Relaxed structures: Mo2Al

In Mo2Al, every Mo atom was replaced by V, Nb or Ta. Each began in the structure of Mo2Al, and the atoms and the lattice relaxed within its symmetry.

Mo2Al (Fmmm), relaxed in PBEsol (our DFT code):
{"group": "Fmmm", "cell": {"a": 3.162, "b": 4.422, "c": 12.989}, "sites": [["Al", "4a", 0, 0, 0], ["Mo", "8i", 0, 0, 0.3335]]}

Mo2Al (Fmmm), relaxed in N12 (VASP):
{"group": "Fmmm", "cell": {"a": 3.16, "b": 4.364, "c": 13.134}, "sites": [["Al", "4a", 0, 0, 0], ["Mo", "8i", 0, 0, 0.3339]]}

Mo2Al (Fmmm), relaxed in r2SCAN+SOC (our DFT code):
{"group": "Fmmm", "cell": {"a": 3.189, "b": 4.448, "c": 13.004}, "sites": [["Al", "4a", 0, 0, 0], ["Mo", "8i", 0, 0, 0.3338]]}

V2Al (Fmmm), relaxed in r2SCAN (our DFT code):
{"group": "Fmmm", "cell": {"a": 3.163, "b": 4.148, "c": 12.638}, "sites": [["Al", "4a", 0, 0, 0], ["V", "8i", 0, 0, 0.3301]]}

V2Al (Fmmm), relaxed in N12 (VASP):
{"group": "Fmmm", "cell": {"a": 3.121, "b": 4.102, "c": 12.544}, "sites": [["Al", "4a", 0, 0, 0], ["V", "8i", 0, 0, 0.3317]]}

V2Al (Fmmm), relaxed in r2SCAN+SOC (our DFT code):
{"group": "Fmmm", "cell": {"a": 3.173, "b": 4.133, "c": 12.642}, "sites": [["Al", "4a", 0, 0, 0], ["V", "8i", 0, 0, 0.3303]]}

Nb2Al (Fmmm), relaxed in r2SCAN (our DFT code):
{"group": "Fmmm", "cell": {"a": 3.542, "b": 4.358, "c": 13.463}, "sites": [["Al", "4a", 0, 0, 0], ["Nb", "8i", 0, 0, 0.3382]]}

Nb2Al (Fmmm), relaxed in PBEsol (our DFT code):
{"group": "Fmmm", "cell": {"a": 3.457, "b": 4.372, "c": 13.438}, "sites": [["Al", "4a", 0, 0, 0], ["Nb", "8i", 0, 0, 0.3371]]}

Nb2Al (Fmmm), relaxed in N12 (VASP):
{"group": "Fmmm", "cell": {"a": 3.536, "b": 4.236, "c": 13.537}, "sites": [["Al", "4a", 0, 0, 0], ["Nb", "8i", 0, 0, 0.3396]]}

Nb2Al (Fmmm), relaxed in r2SCAN+SOC (our DFT code):
{"group": "Fmmm", "cell": {"a": 3.539, "b": 4.358, "c": 13.471}, "sites": [["Al", "4a", 0, 0, 0], ["Nb", "8i", 0, 0, 0.3381]]}

Ta2Al (Fmmm), relaxed in r2SCAN (our DFT code):
{"group": "Fmmm", "cell": {"a": 3.531, "b": 4.392, "c": 13.295}, "sites": [["Al", "4a", 0, 0, 0], ["Ta", "8i", 0, 0, 0.3371]]}

Ta2Al (Fmmm), relaxed in PBEsol (our DFT code):
{"group": "Fmmm", "cell": {"a": 3.473, "b": 4.407, "c": 13.287}, "sites": [["Al", "4a", 0, 0, 0], ["Ta", "8i", 0, 0, 0.3361]]}

Ta2Al (Fmmm), relaxed in N12 (VASP):
{"group": "Fmmm", "cell": {"a": 3.537, "b": 4.285, "c": 13.307}, "sites": [["Al", "4a", 0, 0, 0], ["Ta", "8i", 0, 0, 0.338]]}

Ta2Al (Fmmm), relaxed in r2SCAN+SOC (our DFT code):
{"group": "Fmmm", "cell": {"a": 3.531, "b": 4.396, "c": 13.274}, "sites": [["Al", "4a", 0, 0, 0], ["Ta", "8i", 0, 0, 0.337]]}

Ta2Al (Fmmm), held on the lattice of Mo2Al, relaxed in r2SCAN (our DFT code):
{"group": "Fmmm", "cell": {"a": 3.188, "b": 4.447, "c": 13.005}, "sites": [["Al", "4a", 0, 0, 0], ["Ta", "8i", 0, 0, 0.3365]]}

Ta2Al (Fmmm), held on the lattice of Mo2Al, relaxed in PBEsol (our DFT code):
{"group": "Fmmm", "cell": {"a": 3.162, "b": 4.423, "c": 12.989}, "sites": [["Al", "4a", 0, 0, 0], ["Ta", "8i", 0, 0, 0.3362]]}

Ta2Al (Fmmm), held on the lattice of Mo2Al, relaxed in N12 (VASP):
{"group": "Fmmm", "cell": {"a": 3.16, "b": 4.364, "c": 13.134}, "sites": [["Al", "4a", 0, 0, 0], ["Ta", "8i", 0, 0, 0.3373]]}

Ta2Al (Fmmm), held on the lattice of Mo2Al, relaxed in r2SCAN+SOC (our DFT code):
{"group": "Fmmm", "cell": {"a": 3.189, "b": 4.448, "c": 13.004}, "sites": [["Al", "4a", 0, 0, 0], ["Ta", "8i", 0, 0, 0.3365]]}
